Relaxed structures: SiS2

In SiS2, one Si atom in 9 was replaced by Li or Au. All runs used one cell of 27 atoms, in which the atoms and the lattice relaxed.

SiS2 (P-3m1), relaxed in vdW-DF2 (VASP):
{"group": "P-3m1", "cell": {"a": 3.39, "c": 6.032}, "sites": [["S", "2d", "1/3", "2/3", 0.7781], ["Si", "1a", 0, 0, 0]]}

SiS2 (P-3m1), relaxed in PBEsol+D3 (SIESTA):
{"group": "P-3m1", "cell": {"a": 3.266, "c": 5.717}, "sites": [["S", "2d", "1/3", "2/3", 0.7671], ["Si", "1a", 0, 0, 0]]}

Li substituting for Si in SiS2 (P-3m1), 1 in 9, relaxed in r2SCAN+D3(BJ) (VASP):
{"group": "R-3m", "cell": {"a": 9.87, "c": 16.832}, "sites": [["Li", "3a", 0, 0, 0], ["S", "18h", 0.0958, 0.5479, 0.5878], ["S", "18h", 0.1107, 0.2214, 0.5884], ["S", "18h", 0.111, 0.222, 0.2565], ["Si", "6c", 0, 0, 0.3345], ["Si", "18f", 0, 0.3308, 0]]}

Li substituting for Si in SiS2 (P-3m1), 1 in 9, relaxed in rev-vdW-DF2 (VASP):
{"group": "R-3m", "cell": {"a": 9.932, "c": 16.718}, "sites": [["Li", "3a", 0, 0, 0], ["S", "18h", 0.0966, 0.5483, 0.5864], ["S", "18h", 0.1107, 0.2213, 0.587], ["S", "18h", 0.1111, 0.5556, 0.9217], ["Si", "6c", 0, 0, 0.3344], ["Si", "18f", 0, 0.3311, 0]]}

Li substituting for Si in SiS2 (P-3m1), 1 in 9, relaxed in vdW-DF2 (VASP):
{"group": "R-3m", "cell": {"a": 10.237, "c": 17.522}, "sites": [["Li", "3a", 0, 0, 0], ["S", "18h", 0.0953, 0.5476, 0.5898], ["S", "18h", 0.1107, 0.2215, 0.5894], ["S", "18h", 0.1108, 0.2216, 0.258], ["Si", "6c", 0, 0, 0.3351], ["Si", "18f", 0, 0.331, 0]]}

Li substituting for Si in SiS2 (P-3m1), 1 in 9, relaxed in PBEsol+D3 (SIESTA):
{"group": "R-3m", "cell": {"a": 9.862, "c": 16.302}, "sites": [["Li", "3a", 0, 0, 0], ["S", "18h", 0.0976, 0.5488, 0.5838], ["S", "18h", 0.1108, 0.2216, 0.5851], ["S", "18h", 0.1108, 0.5554, 0.9196], ["Si", "6c", 0, 0, 0.3342], ["Si", "18f", 0, 0.3312, 0]]}

Au substituting for Si in SiS2 (P-3m1), 1 in 9, relaxed in r2SCAN+D3(BJ) (VASP):
{"group": "R-3m", "cell": {"a": 9.907, "c": 17.36}, "sites": [["Au", "3a", 0, 0, 0], ["S", "18h", 0.096, 0.548, 0.5898], ["S", "18h", 0.1107, 0.2215, 0.5904], ["S", "18h", 0.1108, 0.2216, 0.2586], ["Si", "6c", 0, 0, 0.3353], ["Si", "18f", 0, 0.3356, 0]]}

Au substituting for Si in SiS2 (P-3m1), 1 in 9, relaxed in rev-vdW-DF2 (VASP):
{"group": "R-3m", "cell": {"a": 9.962, "c": 17.284}, "sites": [["Au", "3a", 0, 0, 0], ["S", "18h", 0.096, 0.548, 0.5885], ["S", "18h", 0.1107, 0.2215, 0.5891], ["S", "18h", 0.1108, 0.2217, 0.2573], ["Si", "6c", 0, 0, 0.3352], ["Si", "18f", 0, 0.3356, 0]]}

Au substituting for Si in SiS2 (P-3m1), 1 in 9, relaxed in vdW-DF2 (VASP):
{"group": "R-3m", "cell": {"a": 10.283, "c": 17.961}, "sites": [["Au", "3a", 0, 0, 0], ["S", "18h", 0.0944, 0.5472, 0.5906], ["S", "18h", 0.1107, 0.2214, 0.5909], ["S", "18h", 0.1108, 0.2215, 0.2599], ["Si", "6c", 0, 0, 0.3366], ["Si", "18f", 0, 0.3361, 0]]}

Au substituting for Si in SiS2 (P-3m1), 1 in 9, relaxed in LDA (GPAW):
{"group": "R-3m", "cell": {"a": 9.843, "c": 16.957}, "sites": [["Au", "3a", 0, 0, 0], ["S", "18h", 0.0955, 0.5478, 0.5875], ["S", "18h", 0.1107, 0.2214, 0.5883], ["S", "18h", 0.1108, 0.2216, 0.2564], ["Si", "6c", 0, 0, 0.3352], ["Si", "18f", 0, 0.3356, 0]]}

Au substituting for Si in SiS2 (P-3m1), 1 in 9, relaxed in HSE06+D3(BJ) (VASP):
{"group": "R-3m", "cell": {"a": 9.792, "c": 16.83}, "sites": [["Au", "3a", 0, 0, 0], ["S", "18h", 0.0957, 0.5478, 0.5879], ["S", "18h", 0.1108, 0.2215, 0.5887], ["S", "18h", 0.1108, 0.2216, 0.2566], ["Si", "6c", 0, 0, 0.3349], ["Si", "18f", 0, 0.3355, 0]]}

Au substituting for Si in SiS2 (P-3m1), 1 in 9, relaxed in PBEsol+D3 (SIESTA):
{"group": "R-3m", "cell": {"a": 9.883, "c": 16.916}, "sites": [["Au", "3a", 0, 0, 0], ["S", "18h", 0.0958, 0.5479, 0.5863], ["S", "18h", 0.1108, 0.2217, 0.5875], ["S", "18h", 0.1109, 0.2218, 0.2552], ["Si", "6c", 0, 0, 0.3348], ["Si", "18f", 0, 0.3355, 0]]}
